Relaxed structures: HfTaC2

One point defect at a time was put into HfTaC2: Ta-on-Hf antisite; Ta vacancy; H interstitial. The perfect cell has 28 atoms. Its lattice was held, and the atoms relaxed.

A neutral Ta-on-Hf antisite in HfTaC2 (R-3m), 28-atom cell, relaxed in PBEsol:
{"group": "R-3", "cell": {"a": 8.44, "c": 15.683}, "sites": [["C", "6c", 0, 0, 0.2468], ["C", "18f", 0.0463, 0.2343, 0.9146], ["C", "18f", 0.0477, 0.2383, 0.4197], ["Hf", "18f", 0.048, 0.2387, 0.6666], ["Ta", "3a", 0, 0, 0], ["Ta", "3b", 0, 0, 0.5], ["Ta", "18f", 0.0463, 0.2379, 0.1667]]}

A neutral Ta vacancy in HfTaC2 (R-3m), 28-atom cell, relaxed in PBEsol:
{"group": "R-3", "cell": {"a": 8.44, "c": 15.683}, "sites": [["C", "6c", 0, 0, 0.2489], ["C", "18f", 0.0454, 0.2377, 0.9133], ["C", "18f", 0.0499, 0.2508, 0.4186], ["Hf", "3a", 0, 0, 0], ["Hf", "18f", 0.0506, 0.2348, 0.663], ["Ta", "18f", 0.0506, 0.2439, 0.167]]}

A neutral H interstitial in HfTaC2 (R-3m), 28-atom cell, relaxed in PBEsol:
{"group": "R3", "cell": {"a": 8.44, "c": 15.683}, "sites": [["C", "3a", 0, 0, 0.3958], ["C", "3a", 0, 0, 0.905], ["C", "9b", 0.0461, 0.237, 0.5688], ["C", "9b", 0.0493, 0.2381, 0.0621], ["C", "9b", 0.1432, 0.714, 0.902], ["C", "9b", 0.1437, 0.7147, 0.3962], ["H", "3a", 0, 0, 0.8308], ["Hf", "3a", 0, 0, 0.149], ["Hf", "9b", 0.0495, 0.2486, 0.8142], ["Hf", "9b", 0.1415, 0.7124, 0.1488], ["Ta", "3a", 0, 0, 0.6489], ["Ta", "9b", 0.0481, 0.238, 0.3154], ["Ta", "9b", 0.1399, 0.7134, 0.6493]]}
